Relaxed structures: V5Ag

In V5Ag, a fraction x of the Ag atoms was replaced by Cu. Every composition used one cell of 12 atoms with 2 of these sites, and the atoms and the lattice relaxed.

V5Ag (P2/m), relaxed in r2SCAN:
{"group": "P2/m", "cell": {"a": 4.466, "b": 3.034, "c": 6.531, "beta": 109.96}, "sites": [["Ag", "1e", 0.5, 0.5, 0], ["V", "1a", 0, 0, 0], ["V", "2m", 0.3167, 0, 0.6339], ["V", "2n", 0.1645, 0.5, 0.3289]]}

V5Ag (P2/m), relaxed in PBEsol:
{"group": "P2/m", "cell": {"a": 4.416, "b": 3.012, "c": 6.499, "beta": 109.83}, "sites": [["Ag", "1e", 0.5, 0.5, 0], ["V", "1a", 0, 0, 0], ["V", "2m", 0.3169, 0, 0.6342], ["V", "2n", 0.1641, 0.5, 0.3281]]}

V5Ag (P2/m), relaxed in r2SCAN+SOC:
{"group": "P2/m", "cell": {"a": 4.465, "b": 3.035, "c": 6.53, "beta": 109.96}, "sites": [["Ag", "1e", 0.5, 0.5, 0], ["V", "1a", 0, 0, 0], ["V", "2m", 0.3168, 0, 0.6339], ["V", "2n", 0.1645, 0.5, 0.3289]]}

V5Ag (P2/m), relaxed in HSE12:
{"group": "P2/m", "cell": {"a": 4.503, "b": 3.016, "c": 6.446, "beta": 110.39}, "sites": [["Ag", "1e", 0.5, 0.5, 0], ["V", "1a", 0, 0, 0], ["V", "2m", 0.3137, 0, 0.6283], ["V", "2n", 0.1653, 0.5, 0.3305]]}

V5Ag (P2/m), relaxed in HSE06:
{"group": "P2/m", "cell": {"a": 4.503, "b": 3.019, "c": 6.466, "beta": 110.35}, "sites": [["Ag", "1e", 0.5, 0.5, 0], ["V", "1a", 0, 0, 0], ["V", "2m", 0.3141, 0, 0.6287], ["V", "2n", 0.1652, 0.5, 0.3302]]}

V10CuAg (C2/m), relaxed in PBEsol:
{"group": "C2/m", "cell": {"a": 8.667, "b": 6.006, "c": 6.432, "beta": 109.67}, "sites": [["Ag", "2b", 0, 0.5, 0], ["Cu", "2a", 0, 0, 0], ["V", "4e", 0.25, 0.25, 0], ["V", "4i", 0.1676, 0, 0.6734], ["V", "4i", 0.1685, 0.5, 0.6716], ["V", "8j", 0.0893, 0.2438, 0.3569]]}

V10CuAg (C2/m), relaxed in r2SCAN+SOC:
{"group": "C2/m", "cell": {"a": 8.761, "b": 6.051, "c": 6.459, "beta": 109.8}, "sites": [["Ag", "2b", 0, 0.5, 0], ["Cu", "2a", 0, 0, 0], ["V", "4e", 0.25, 0.25, 0], ["V", "4i", 0.1675, 0, 0.6729], ["V", "4i", 0.1683, 0.5, 0.6708], ["V", "8j", 0.0892, 0.2437, 0.357]]}

V10CuAg (C2/m), relaxed in HSE12:
{"group": "C2/m", "cell": {"a": 8.893, "b": 6.02, "c": 6.35, "beta": 110.39}, "sites": [["Ag", "2b", 0, 0.5, 0], ["Cu", "2a", 0, 0, 0], ["V", "4e", 0.25, 0.25, 0], ["V", "4i", 0.1667, 0.5, 0.6676], ["V", "4i", 0.1673, 0, 0.6701], ["V", "8j", 0.0912, 0.2435, 0.3636]]}

V10CuAg (C2/m), relaxed in HSE06:
{"group": "C2/m", "cell": {"a": 8.887, "b": 6.022, "c": 6.378, "beta": 110.33}, "sites": [["Ag", "2b", 0, 0.5, 0], ["Cu", "2a", 0, 0, 0], ["V", "4e", 0.25, 0.25, 0], ["V", "4i", 0.1672, 0.5, 0.6685], ["V", "4i", 0.1673, 0, 0.6707], ["V", "8j", 0.091, 0.2436, 0.3632]]}

V5Cu (started in P2/m), relaxed in PBEsol:
{"group": "Cmmm", "cell": {"a": 4.203, "b": 12.01, "c": 3.013}, "sites": [["Cu", "2c", 0, 0.5, 0.5], ["V", "2a", 0, 0, 0], ["V", "4i", 0, 0.327, 0], ["V", "4j", 0, 0.1626, 0.5]]}

V5Cu (P2/m), relaxed in HSE12:
{"group": "P2/m", "cell": {"a": 4.39, "b": 3.001, "c": 6.251, "beta": 110.52}, "sites": [["Cu", "1e", 0.5, 0.5, 0], ["V", "1a", 0, 0, 0], ["V", "2m", 0.3221, 0, 0.6449], ["V", "2n", 0.1661, 0.5, 0.3318]]}
